Relaxed structures: Ba10N5ClBr4

A uniaxial stress strained Ba10N5ClBr4 along [11-20]. Positive strain is tensile. The atoms and the rest of the lattice relaxed, so that the only stress is the imposed one.

Ba10N5ClBr4 (R-3m), relaxed in PBEsol (VASP):
{"group": "R-3m", "cell": {"a": 4.104, "c": 117.027}, "sites": [["Ba", "6c", 0, 0, 0.0448], ["Ba", "6c", 0, 0, 0.1541], ["Ba", "6c", 0, 0, 0.2465], ["Ba", "6c", 0, 0, 0.3529], ["Ba", "6c", 0, 0, 0.4453], ["Br", "6c", 0, 0, 0.2003], ["Br", "6c", 0, 0, 0.3991], ["Cl", "3a", 0, 0, 0], ["N", "3b", 0, 0, 0.5], ["N", "6c", 0, 0, 0.0994], ["N", "6c", 0, 0, 0.3012]]}

Ba10N5ClBr4 (R-3m), +0.75% uniaxial strain along [11-20], relaxed in PBEsol (VASP):
{"group": "C2/m", "cell": {"a": 7.087, "b": 4.135, "c": 39.007, "beta": 93.24}, "sites": [["Ba", "4i", 0.0433, 0, 0.1343], ["Ba", "4i", 0.0561, 0.5, 0.664], ["Ba", "4i", 0.1458, 0.5, 0.9412], ["Ba", "4i", 0.1555, 0, 0.4623], ["Ba", "4i", 0.2452, 0, 0.7394], ["Br", "4i", 0.1009, 0.5, 0.8026], ["Br", "4i", 0.2003, 0, 0.6009], ["Cl", "2a", 0, 0, 0], ["N", "2d", 0, 0.5, 0.5], ["N", "4i", 0.0994, 0, 0.2983], ["N", "4i", 0.1988, 0.5, 0.0965]]}

Ba10N5ClBr4 (R-3m), +1.5% uniaxial strain along [11-20], relaxed in PBEsol (VASP):
{"group": "C2/m", "cell": {"a": 7.066, "b": 4.165, "c": 38.933, "beta": 93.01}, "sites": [["Ba", "4i", 0.0419, 0, 0.1343], ["Ba", "4i", 0.0574, 0.5, 0.664], ["Ba", "4i", 0.1445, 0.5, 0.9412], ["Ba", "4i", 0.1568, 0, 0.4623], ["Ba", "4i", 0.2438, 0, 0.7394], ["Br", "4i", 0.101, 0.5, 0.8026], ["Br", "4i", 0.2003, 0, 0.6009], ["Cl", "2a", 0, 0, 0], ["N", "2d", 0, 0.5, 0.5], ["N", "4i", 0.0994, 0, 0.2983], ["N", "4i", 0.1987, 0.5, 0.0965]]}

Ba10N5ClBr4 (R-3m), +2.25% uniaxial strain along [11-20], relaxed in PBEsol (VASP):
{"group": "C2/m", "cell": {"a": 7.045, "b": 4.196, "c": 38.86, "beta": 92.78}, "sites": [["Ba", "4i", 0.0405, 0, 0.1343], ["Ba", "4i", 0.0588, 0.5, 0.664], ["Ba", "4i", 0.1433, 0.5, 0.9412], ["Ba", "4i", 0.1581, 0, 0.4623], ["Ba", "4i", 0.2425, 0, 0.7394], ["Br", "4i", 0.1011, 0.5, 0.8026], ["Br", "4i", 0.2003, 0, 0.6009], ["Cl", "2a", 0, 0, 0], ["N", "2d", 0, 0.5, 0.5], ["N", "4i", 0.0994, 0, 0.2983], ["N", "4i", 0.1986, 0.5, 0.0965]]}

Ba10N5ClBr4 (R-3m), +2.25% uniaxial strain along [11-20], other dimensions held, relaxed in PBEsol (VASP):
{"group": "C2/m", "cell": {"a": 7.108, "b": 4.196, "c": 39.08, "beta": 93.48}, "sites": [["Ba", "4i", 0.0427, 0, 0.1342], ["Ba", "4i", 0.0566, 0.5, 0.6641], ["Ba", "4i", 0.1453, 0.5, 0.9411], ["Ba", "4i", 0.156, 0, 0.4624], ["Ba", "4i", 0.2445, 0, 0.7393], ["Br", "4i", 0.1008, 0.5, 0.8026], ["Br", "4i", 0.2002, 0, 0.6009], ["Cl", "2a", 0, 0, 0], ["N", "2d", 0, 0.5, 0.5], ["N", "4i", 0.0995, 0, 0.2983], ["N", "4i", 0.1988, 0.5, 0.0965]]}
